Y2Cu2TeS3 (Cm)

This crystal was derived from YCuS2 (P3m1) by replacing 25% of the S by Te in an ordered pattern.

Method
PBEsol: plane-wave DFT (our DFT code), gave the structure
HSE06: hybrid DFT (VASP), at the PBEsol geometry

Computing times, on virtual CPUs of a shared AMD EPYC server
Method | k-points | One run
PBEsol (our DFT code) | 6×6×6 | 63 s on 1 CPU
HSE06 (VASP) | 4×4×4 | not given
One run is the wall time to compute the 8-atom cell from scratch, at fixed geometry with those k-points, plus any analysis of its bands, orbitals and charges, which differs between methods.

Spin-orbit coupling is left out of the properties listed below, though the crystal holds Te. The formation energy's elemental references include the S8 molecule.

Structure
The crystal is monoclinic (Cm). Its primitive cell in POSCAR format:
Y2Cu2TeS3
1.0
-3.9118 0 0
0 6.7782 -0.0045
1.9559 -3.3851 -6.362
Te S Cu Y
1 3 2 2
Direct
0.6293 0.9658 0.2586
0.1128 0.4423 0.2256
0.3613 0.0262 0.7226
0.8633 0.5345 0.7266
0.8252 0.1652 0.6503
0.2969 0.6259 0.5938
0.9855 0.9926 0.9709
0.4962 0.4846 0.9924

Properties
Band gap (eV): PBEsol gives 0.53, HSE06 gives 1.31
Formation energy (eV/atom): PBEsol gives −1.241
Volume per atom (Å³): PBEsol gives 21.09
Bulk modulus (GPa): PBEsol gives 75
Harmonic-mean hole mass (m_e): PBEsol gives 0.25
Shear modulus (GPa): PBEsol gives 34
Debye temperature from elasticity (K): PBEsol gives 309

In PBEsol the gap is direct in this ordered cell; the valence edge is mainly Te p and S p; the conduction edge is mainly Y d. Local-orbital BLYP in the program SIESTA has no result, as it relaxes the crystal to another structure. r2SCAN in our DFT code has no result, as it relaxes the crystal to another structure.

Stability
At 0 K, PBEsol finds no imaginary vibration at the zone centre. Its PBEsol energy of mixing from YCuS2 and YCuTe2 in the P3m1 structure is +63 meV/atom.